Relaxed structures: GeSiO4

In GeSiO4, every Ge atom was replaced by C, Ti or Sn. Each began in the structure of GeSiO4, and the atoms and the lattice relaxed within its symmetry.

TiSiO4 (Cmmm), held on the lattice of GeSiO4, relaxed in PBE (VASP):
{"group": "Cmmm", "cell": {"a": 6.126, "b": 6.202, "c": 2.801}, "sites": [["O", "4h", 0.2117, 0, 0.5], ["O", "4i", 0, 0.3155, 0], ["Si", "2c", 0, 0.5, 0.5], ["Ti", "2a", 0, 0, 0]]}
